Crystal record: CoCu2In3 (P-3m1)

CoCu2In3 was modelled from CoNi2Al3 (P-3m1; itself made from NiAl by substitution) by replacing Al by In, then replacing Ni by Cu.

PBEsol: plane-wave DFT (VASP), gave the structure
HSE06: hybrid DFT (our DFT code), at the PBEsol geometry
PET-OMat-S: machine-learned potential, relaxed for itself
r2SCAN: meta-GGA DFT (our DFT code), relaxed for itself

Computing times, on virtual CPUs of a shared AMD EPYC server
Method | k-points | One run
PBEsol (VASP) | 11×11×8 | not given
MS1 (VASP) | 11×11×8 | not given
r2SCAN (our DFT code) | 11×11×8 | 44 s on 1 CPU
HSE06 (our DFT code) | 9×9×7 | 44 s on 8 CPUs
HSEsol (our DFT code) | 9×9×7 | 49 s on 8 CPUs
RPA@PBEsol (VASP) | n/a | not given
PET-OMat-S | n/a | under 1 s on 1 CPU
PBEsol+DMFT (w2dynamics) | 12×12×8 | not given
One run is the wall time to compute the 6-atom cell from scratch, at fixed geometry with those k-points, plus any analysis of its bands, orbitals and charges, which differs between methods. The RPA's time for a cell covers about twenty starts of its program, on the primitive cell and several k-meshes, which count as one run. DMFT's k-points and times are for primitive cells, which can have fewer atoms, and one run covers its bands and all the iterations of its loop.

The properties listed below are for a state with no moment on Co. HSE06 tends to make a metal's bands too wide and its moments too large, so a GGA is often nearer to measurement. The density of states is a broadened average over interpolated bands, and can be 20% or more from the value at the Fermi level itself.

Property | PBEsol | HSE06 | PET-OMat-S | r2SCAN
Formation energy (eV/atom) | 0.096 | n/a | 0.136 | 0.148
Volume per atom (Å³) | 15.66 | n/a | 16.41 | 15.88
Bulk modulus (GPa) | n/a | n/a | 91 | 115
Density of states at E_F (states/eV per atom) | 0.37 | 0.25 | n/a | 0.35
Shear modulus (GPa) | n/a | n/a | 21 | 34
Debye temperature from elasticity (K) | n/a | n/a | 202 | 255
Highest phonon at Γ (cm⁻¹) | n/a | n/a | 165 | 173

It has no band gap in PBEsol. It has none in HSE06 or HSEsol either. Dynamical mean-field theory (PBEsol+DMFT in w2dynamics; U = 7.3 eV and J = 0.88 eV on Co d) describes the paramagnet at 600 K. Such results depend on U and J. The paramagnet is a Fermi liquid. It has a mass enhancement of 1.3 and no large unscreened d moment.

At 0 K, PBEsol in our DFT code finds no imaginary vibration at the zone centre, though PET-OMat-S finds a vibration that is very soft or unstable. In PBEsol it is unstable against its elements. The RPA's numerical error is about 5 meV per atom in a crystal with a clear gap and 15 in one without (40 in a magnetic metal), or at times three times that, so it doesn't resolve smaller differences. Its formation energies count from magnetic elements whose own energies can be 0.1 to 0.2 eV per atom off. In RPA@PBEsol (VASP), at the PBEsol geometry and so with some strain energy, this crystal's formation energy from the elements is 0.062 eV/atom.

{"space_group": "P-3m1 (No. 164)", "abc_angstrom": [4.441, 4.441, 5.503], "angles": [90, 90, 120], "sites": [["In", "2d", 0.3333, 0.6667, 0.1644], ["In", "1b", 0, 0, 0.5], ["Co", "1a", 0, 0, 0], ["Cu", "2d", 0.6667, 0.3333, 0.3198]]}